Trigonal Hf2Pt2SSe7 from first principles

Hf2Pt2SSe7 was built from Ti2Pt2SSe7 (P3m1; itself made from PtSe2 by substitution) by replacing Ti by Hf.

Method
Structure relaxed by PBE+D3(BJ) in the program GPAW.

Computing times, on virtual CPUs of a shared server
Method | k-points | One run
PBE+D3(BJ) (GPAW) | 10×10×2 | 3.5 min on 8 CPUs
r2SCAN+rVV10 (VASP) | 10×10×2 | not given
HSE06 (VASP) | 6×6×1 | not given
One run is the wall time to compute the 12-atom cell from scratch, at fixed geometry with those k-points, plus any analysis of its bands, orbitals and charges, which differs between methods.

The density of states is a broadened average over interpolated bands, and can be 20% or more from the value at the Fermi level itself. The formation energy's elemental references include the S8 molecule.

Structure
The crystal is trigonal (P3m1). Its primitive cell in extended XYZ format, in Å:
12
Lattice="3.2101 1.8534 0 -3.2101 1.8534 0 0 0 22.3751" pbc="T T T"
S 0 0 20.888
Hf -1.07 1.853 22.28
Hf -1.07 1.853 11.193
Se 0 0 4.26
Se 1.07 1.853 1.524
Se 0 0 9.596
Se 1.07 1.853 6.889
Se 0 0 15.5
Se 1.07 1.853 12.79
Se 1.07 1.853 18.129
Pt -1.07 1.853 5.576
Pt -1.07 1.853 16.812

Properties
Method | Formation energy (eV/atom) | Volume per atom (Å³) | Density of states within 0.4 eV of E_F (states/eV per atom)
PBE+D3(BJ) | −0.883 | 22.19 | 0.15

It has no band gap in PBE+D3(BJ), and the states at the Fermi level are mainly Hf d and Se p.